Tetragonal Ga6AlN7 from first principles

This crystal was built from Ga6AlAs7 (I-4m2; itself made from GaAs by substitution) by replacing As by N.

Method
r2SCAN: meta-GGA DFT (our DFT code), gave the structure
G0W0@r2SCAN: many-body GW (VASP), at the r2SCAN geometry

Computing times, on virtual CPUs of a shared AMD EPYC server
Method | k-points | One run
r2SCAN (our DFT code) | 7×7×7 | 86 s on 1 CPU
TM (VASP) | 7×7×7 | not given
HSE06 (VASP) | 4×4×4 | not given
G0W0@r2SCAN (VASP) | 3×3×3 | not given
evGW0@r2SCAN (VASP) | 3×3×3 | not given
One run is the wall time to compute the 14-atom cell from scratch, at fixed geometry with those k-points, plus any analysis of its bands, orbitals and charges, which differs between methods.

The G0W0@r2SCAN gap is rough, as its basis and k-mesh aren't fully converged. For the thermal conductivity, force constants were fitted to randomly displaced supercells, with k-meshes of their own, for the phonons' Boltzmann equation with three-phonon, four-phonon and isotope scattering. The crystal is perfect, ordered and at its 0 K volume, and conduction and scattering by electrons are left out. With r2SCAN or PBEsol, half of about 90 measured crystals came within a fifth and nine in ten within a factor of 2, not counting the softest and most anharmonic, for which no value is given. A random alloy can conduct several times less than an ordered one, and tens of times less if its masses differ widely. A learned potential lacks long-range dipole forces, and is typically 10 to 25% from DFT.

Structure
data_Ga6AlN7
_symmetry_space_group_name_H-M 'I-4m2'
_symmetry_Int_Tables_number 119
_cell_length_a 3.169
_cell_length_b 3.169
_cell_length_c 31.326
_cell_angle_alpha 90
_cell_angle_beta 90
_cell_angle_gamma 90
loop_
_atom_site_label
_atom_site_fract_x
_atom_site_fract_y
_atom_site_fract_z
Al1 0 0 0
Ga1 0 0 0.4302
Ga2 0 0 0.1419
Ga3 0 0 0.286
N1 0 0.5 0.1059
N2 0.5 0 0.1779
N3 0 0.5 0.25
N4 0.5 0 0.0334

Properties
Method | Band gap (eV) | Formation energy (eV/atom) | Volume per atom (Å³) | Mean lattice thermal conductivity at 300 K (W/(m K))
r2SCAN | 2.44 | −0.783 | 11.23 | 116.2
G0W0@r2SCAN | 3.27 | n/a | n/a | n/a

In r2SCAN the gap is direct; the valence edge is mainly N p; the conduction edge is mainly Ga s and N s. The self-consistent evGW0@r2SCAN in the program VASP gives a band gap of 3.40 eV. The tight-binding model GFN1-xTB disagrees on the volume per atom, giving 12.82 Å³.

Stability
At 0 K, r2SCAN finds no imaginary vibration at the zone centre.